Monoclinic Zr4CN3 from first principles

The starting structure is that of ZrN (P6_3/mmc), with 1/4 of the N replaced by C in one ordered arrangement.

How was it computed?
We optimised the atoms and lattice with plane-wave r2SCAN, keeping the symmetry. For comparison we relaxed it with PBEsol and the machine-learned potential MACE-MPA-0.

Computing times, on virtual CPUs of a shared Intel Xeon server
Method | k-points | One run
r2SCAN | 7×12×7 | 2.6 min on 1 CPU
PBEsol | 7×12×7 | 2.1 min on 1 CPU
r2SCAN+SOC | 7×12×7 | 2.8 min on 8 CPUs
HSE06 | 6×10×6 | 94 s on 4 CPUs
MACE-MPA-0 | n/a | under 1 s on 1 CPU
One run is the wall time to compute the 8-atom cell from scratch, at fixed geometry with those k-points, plus any analysis of its bands, orbitals and charges, which differs between methods.

The formation energy's elemental references include diamond-cubic C. The resistivity is only the part that phonons cause in a perfect, ordered crystal, by the Boltzmann equation with harmonic phonons and no thermal expansion. In tests, half of 74 compounds measured 1.1 to 2 times r2SCAN's value, or 1.2 to 2.1 times PBEsol's, in part from their defects. A quarter measured more, carbides often several times as much, and a few about a third less than was computed. The mean over directions is the inverse of the mean conductivity, and is near a polycrystal's value.

What does the calculation predict?
Property | r2SCAN | PBEsol | MACE-MPA-0
Formation energy (eV/atom) | −1.647 | −1.606 | −1.482
Volume per atom (Å³) | 12.31 | 12.02 | 12.47
Resistivity from phonons at 300 K (mean over directions), in μΩ cm | 27.1 | 20.5 | n/a
Bulk modulus (GPa) | n/a | 254 | 224

It has no band gap in r2SCAN, and the states at the Fermi level are mainly Zr d. It has none in HSE06 either.

What is known of its stability?
At 0 K, r2SCAN finds no imaginary vibration in a supercell of 128 atoms.

Where are the atoms?
The crystal is monoclinic (P2/m). Its primitive cell in POSCAR format:
Zr4CN3
1.0
5.5203 0 -0.0042
0 3.2124 0
-0.0042 0 5.5545
C N Zr
1 3 4
Direct
0.5 0 0
0 0 0
0 0.5 0.5
0.5 0.5 0.5
0.2539 0.5 0.1666
0.7476 0 0.3327
0.2524 0 0.6673
0.7461 0.5 0.8334